Crystal record: Cs3RbK2P2 (P3m1)

This crystal was built from Cs3RbK2Sb2 (P3m1) by replacing Sb by P.

Structure relaxed by HSE06 in the program VASP. Relaxed separately: r2SCAN (VASP), the machine-learned potential PET-MAD-S 1.6 and PBEsol (VASP).

Computing times, on virtual CPUs of a shared Intel Xeon server
Method | k-points | One run
HSE06 (VASP) | 4×4×2 | 6.3 min on 16 CPUs
PBEsol (VASP) | 7×7×3 | 3 min on 1 CPU
r2SCAN (VASP) | 7×7×3 | 5.6 min on 1 CPU
HSEsol (VASP) | 4×4×2 | 3.6 min on 16 CPUs
PET-MAD-S 1.6 | n/a | under 1 s on 1 CPU
One run is the wall time to compute the 8-atom cell from scratch, at fixed geometry with those k-points, plus any analysis of its bands, orbitals and charges, which differs between methods. Semilocal runs correct the energies, forces and stresses of HSE06 (VASP) for a coarse k-mesh, and a single run's time leaves them out.

The formation energy's elemental references include orthorhombic P. The HSE06 k-mesh is coarse, which can put its gap about 0.05 eV off.

Property | Method and value
Band gap (eV) | HSE06 gives 0.68, r2SCAN gives 0.43, PBEsol gives 0.17
Formation energy (eV/atom) | HSE06 gives −0.185, r2SCAN gives −0.315, PET-MAD-S 1.6 gives −0.321, PBEsol gives −0.207
Volume per atom (Å³) | HSE06 gives 41.50, r2SCAN gives 41.19, PET-MAD-S 1.6 gives 41.21, PBEsol gives 39.37
Bulk modulus (GPa) | PET-MAD-S 1.6 gives 14
Harmonic-mean electron mass (m_e) | r2SCAN gives 0.208
Harmonic-mean hole mass (m_e) | r2SCAN gives 1.74

In HSE06 the gap is indirect; the valence edge is mainly P p; the conduction edge is mainly P s and Cs s.

At 0 K, PET-MAD-S 1.6 finds no imaginary vibration in a supercell of 32 atoms.

{"space_group": "P3m1 (No. 156)", "abc_angstrom": [5.827, 5.827, 11.291], "angles": [90, 90, 120], "sites": [["K", "1c", 0.6667, 0.3333, 0.1617], ["K", "1c", 0.6667, 0.3333, 0.6744], ["Rb", "1b", 0.3333, 0.6667, 0.8362], ["P", "1a", 0, 0, 0.6722], ["P", "1b", 0.3333, 0.6667, 0.1627], ["Cs", "1a", 0, 0, 0.9991], ["Cs", "1a", 0, 0, 0.3311], ["Cs", "1b", 0.3333, 0.6667, 0.5064]]}